Relaxed structures: LaMnIn5

In LaMnIn5, one In atom in 20 (12-fold site) was replaced by Cd or Hg. All runs used one cell of 28 atoms, in which the atoms and the lattice relaxed.

Cd substituting for In (12-fold site) in LaMnIn5 (P4/mmm), 1 in 20, spin-polarized, relaxed in PBEsol:
{"group": "I4/mmm", "cell": {"a": 9.364, "c": 15.195}, "sites": [["Cd", "2b", 0, 0, 0.5], ["In", "2a", 0, 0, 0], ["In", "4c", 0, 0.5, 0], ["In", "16n", 0, 0.2475, 0.3484], ["In", "16n", 0, 0.2509, 0.1536], ["La", "8h", 0.2482, 0.2482, 0], ["Mn", "8f", 0.25, 0.25, 0.25]]}

Cd substituting for In (12-fold site) in LaMnIn5 (P4/mmm), 1 in 20, spin-polarized, relaxed in r2SCAN (doubtful):
{"group": "I4/mmm", "cell": {"a": 9.605, "c": 15.311}, "sites": [["Cd", "2a", 0, 0, 0], ["In", "2b", 0, 0, 0.5], ["In", "4c", 0, 0.5, 0], ["In", "16n", 0, 0.2461, 0.1499], ["In", "16n", 0, 0.2504, 0.3476], ["La", "8h", 0.2478, 0.2478, 0.5], ["Mn", "8f", 0.25, 0.25, 0.25]]}

Hg substituting for In (12-fold site) in LaMnIn5 (P4/mmm), 1 in 20, spin-polarized, relaxed in PBEsol:
{"group": "I4/mmm", "cell": {"a": 9.355, "c": 15.224}, "sites": [["Hg", "2b", 0, 0, 0.5], ["In", "2a", 0, 0, 0], ["In", "4c", 0, 0.5, 0], ["In", "16n", 0, 0.249, 0.3474], ["In", "16n", 0, 0.2503, 0.153], ["La", "8h", 0.2494, 0.2494, 0], ["Mn", "8f", 0.25, 0.25, 0.25]]}

Hg substituting for In (12-fold site) in LaMnIn5 (P4/mmm), 1 in 20, spin-polarized, relaxed in r2SCAN (doubtful):
{"group": "I4/mmm", "cell": {"a": 9.581, "c": 15.388}, "sites": [["Hg", "2a", 0, 0, 0], ["In", "2b", 0, 0, 0.5], ["In", "4c", 0, 0.5, 0], ["In", "16n", 0, 0.2491, 0.1515], ["In", "16n", 0, 0.2501, 0.3483], ["La", "8h", 0.2495, 0.2495, 0.5], ["Mn", "8f", 0.25, 0.25, 0.25]]}
